Relaxed structures: Li6PO5Cl

In Li6PO5Cl, every Cl atom was replaced by F or I. Each began in the structure of Li6PO5Cl, and the atoms and the lattice relaxed within its symmetry.

Li6PO5Cl (F-43m), relaxed in LDA (Quantum ESPRESSO):
{"group": "F-43m", "cell": {"a": 8.073}, "sites": [["Cl", "4c", 0.25, 0.25, 0.25], ["Li", "24f", 0, 0, 0.2338], ["O", "4a", 0, 0, 0], ["O", "16e", 0.1398, 0.1398, 0.6398], ["P", "4d", 0.25, 0.25, 0.75]]}

Li6PO5Cl (F-43m), relaxed in BEEF-vdW (VASP):
{"group": "F-43m", "cell": {"a": 8.274}, "sites": [["Cl", "4c", 0.25, 0.25, 0.25], ["Li", "24f", 0, 0, 0.2337], ["O", "4a", 0, 0, 0], ["O", "16e", 0.1415, 0.1415, 0.6415], ["P", "4d", 0.25, 0.25, 0.75]]}

Li6PO5Cl (F-43m), relaxed in rSCAN (VASP):
{"group": "F-43m", "cell": {"a": 8.188}, "sites": [["Cl", "4c", 0.25, 0.25, 0.25], ["Li", "24f", 0, 0, 0.2337], ["O", "4a", 0, 0, 0], ["O", "16e", 0.1415, 0.1415, 0.6415], ["P", "4d", 0.25, 0.25, 0.75]]}

Li6PO5F (F-43m), unstable to distortion according to a learned potential, relaxed in HSE06 (VASP):
{"group": "F-43m", "cell": {"a": 8.107}, "sites": [["F", "4c", 0.25, 0.25, 0.25], ["Li", "24f", 0, 0, 0.2339], ["O", "4a", 0, 0, 0], ["O", "16e", 0.1408, 0.1408, 0.6408], ["P", "4d", 0.25, 0.25, 0.75]]}

Li6PO5F (F-43m), unstable to distortion according to a learned potential, relaxed in PBEsol (VASP):
{"group": "F-43m", "cell": {"a": 8.119}, "sites": [["F", "4c", 0.25, 0.25, 0.25], ["Li", "24f", 0, 0, 0.2339], ["O", "4a", 0, 0, 0], ["O", "16e", 0.1399, 0.1399, 0.6399], ["P", "4d", 0.25, 0.25, 0.75]]}

Li6PO5I (F-43m), relaxed in PBEsol (VASP):
{"group": "F-43m", "cell": {"a": 8.391}, "sites": [["I", "4c", 0.25, 0.25, 0.25], ["Li", "24f", 0, 0, 0.2321], ["O", "4a", 0, 0, 0], ["O", "16e", 0.1429, 0.1429, 0.6429], ["P", "4d", 0.25, 0.25, 0.75]]}

Li6PO5I (F-43m), relaxed in r2SCAN (VASP):
{"group": "F-43m", "cell": {"a": 8.389}, "sites": [["I", "4c", 0.25, 0.25, 0.25], ["Li", "24f", 0, 0, 0.2319], ["O", "4a", 0, 0, 0], ["O", "16e", 0.1436, 0.1436, 0.6436], ["P", "4d", 0.25, 0.25, 0.75]]}

Li6PO5I (F-43m), relaxed in LDA (Quantum ESPRESSO):
{"group": "F-43m", "cell": {"a": 8.251}, "sites": [["I", "4c", 0.25, 0.25, 0.25], ["Li", "24f", 0, 0, 0.2326], ["O", "4a", 0, 0, 0], ["O", "16e", 0.1418, 0.1418, 0.6418], ["P", "4d", 0.25, 0.25, 0.75]]}

Li6PO5I (F-43m), relaxed in BEEF-vdW (VASP):
{"group": "F-43m", "cell": {"a": 8.469}, "sites": [["I", "4c", 0.25, 0.25, 0.25], ["Li", "24f", 0, 0, 0.2318], ["O", "4a", 0, 0, 0], ["O", "16e", 0.1436, 0.1436, 0.6436], ["P", "4d", 0.25, 0.25, 0.75]]}

Li6PO5I (F-43m), relaxed in rSCAN (VASP):
{"group": "F-43m", "cell": {"a": 8.384}, "sites": [["I", "4c", 0.25, 0.25, 0.25], ["Li", "24f", 0, 0, 0.2323], ["O", "4a", 0, 0, 0], ["O", "16e", 0.1437, 0.1437, 0.6437], ["P", "4d", 0.25, 0.25, 0.75]]}
